Relaxed structures: MgZn2O3

In MgZn2O3, every O atom was replaced by S or Se. Each began in the structure of MgZn2O3, and the atoms and the lattice relaxed within its symmetry.

MgZn2O3 (P3m1), relaxed in LDA (VASP):
{"group": "P3m1", "cell": {"a": 3.194, "c": 7.773}, "sites": [["Mg", "1a", 0, 0, 0.9972], ["O", "1a", 0, 0, 0.2489], ["O", "1b", "1/3", "2/3", 0.5841], ["O", "1c", "2/3", "1/3", 0.9186], ["Zn", "1b", "1/3", "2/3", 0.3334], ["Zn", "1c", "2/3", "1/3", 0.6678]]}

MgZn2S3 (P3m1), relaxed in LDA (VASP):
{"group": "P3m1", "cell": {"a": 3.812, "c": 9.395}, "sites": [["Mg", "1a", 0, 0, 0.0011], ["S", "1a", 0, 0, 0.2595], ["S", "1b", "1/3", "2/3", 0.5833], ["S", "1c", "2/3", "1/3", 0.9059], ["Zn", "1b", "1/3", "2/3", 0.3388], ["Zn", "1c", "2/3", "1/3", 0.6614]]}
